Relaxed structures: Y2TaNbO8

In Y2TaNbO8, one O atom in 16 (site 4 of 4) was replaced by N, F or P. All runs used one cell of 24 atoms, in which the atoms and the lattice relaxed.

N substituting for O (site 4 of 4) in Y2TaNbO8 (C2), 1 in 16, spin-polarized, relaxed in PBEsol:
24
Lattice="0.1426 -5.4848 3.8417 0.1738 5.4402 3.776 -7.0197 -0.0197 -0.0279" pbc="T T T"
O -3.783 2.296 1.585
O -3.324 -0.366 1.736
Nb -5.189 1.114 1.897
Y -1.673 1.405 1.897
O -0.025 -0.353 2.048
O -6.607 2.261 2.193
O -3.104 -3.198 2.294
O -1.907 3.144 3.423
O -5.459 -2.336 3.461
O -5.027 0.29 3.628
O -1.502 -5.127 3.678
Ta -3.326 4.324 3.735
Y -3.36 -1.452 3.795
Ta 0.132 -1.148 3.81
Y 0.158 4.018 3.773
O -1.665 0.308 3.947
O -5.185 -5.176 3.994
N -4.748 3.063 4.059
O -1.271 -2.324 4.173
O -0.116 2.278 5.379
O -6.67 -0.393 5.536
Nb -1.512 1.114 5.708
Y -5.033 1.362 5.696
O -3.366 -0.371 5.818

F substituting for O (site 4 of 4) in Y2TaNbO8 (C2), 1 in 16, spin-polarized, relaxed in PBEsol:
24
Lattice="0.1816 -5.4543 3.8979 0.1537 5.437 3.8734 -6.8845 0.0177 -0.0514" pbc="T T T"
O -3.325 -0.337 1.809
Nb -5.095 1.059 1.919
O 0.043 -0.361 2.047
Y -1.649 1.437 1.961
O -6.445 2.291 2.298
O -3.039 -3.156 2.365
O -5.378 -2.292 3.489
O -1.964 3.149 3.509
O -4.961 0.368 3.726
O -1.499 -5.121 3.802
Y -3.29 -1.452 3.848
Ta -3.12 4.576 3.784
Ta 0.137 -1.068 3.905
O -1.555 0.289 3.95
Y 0.152 3.998 3.875
O -4.988 -5.19 3.985
F -4.593 3.159 4.23
O -1.2 -2.322 4.263
O -0.065 2.287 5.326
O -3.559 -3.177 5.458
O -6.561 -0.352 5.671
Nb -1.491 1.108 5.761
Y -4.947 1.407 5.848
O -3.313 -0.314 5.862

P substituting for O (site 4 of 4) in Y2TaNbO8 (C2), 1 in 16, spin-polarized, relaxed in PBEsol:
24
Lattice="0.0887 -5.6305 4.0119 0.2548 5.467 3.767 -6.9908 -0.1074 -0.0531" pbc="T T T"
O -5.267 0.117 0.171
O -3.291 -0.363 1.914
Y -1.7 1.471 1.948
O -0.029 -0.4 2.082
Nb -5.129 1.028 2.055
O -6.591 2.154 2.195
O -3.089 -3.344 2.405
O -1.899 3.264 3.421
O -5.531 -2.543 3.524
O -5.149 0.027 3.767
Y 0.174 4.045 3.797
Ta -3.143 4.722 3.759
O -1.564 -5.243 3.878
Y -3.412 -1.646 3.895
Ta 0.106 -1.175 3.875
P -4.323 2.649 3.87
O -1.593 0.312 4.006
O -1.284 -2.372 4.304
O -3.662 -3.558 5.203
O -0.055 2.225 5.389
O -6.718 -0.582 5.689
Nb -1.416 1.029 5.765
O -3.274 -0.431 5.899
Y -5.029 1.102 5.94
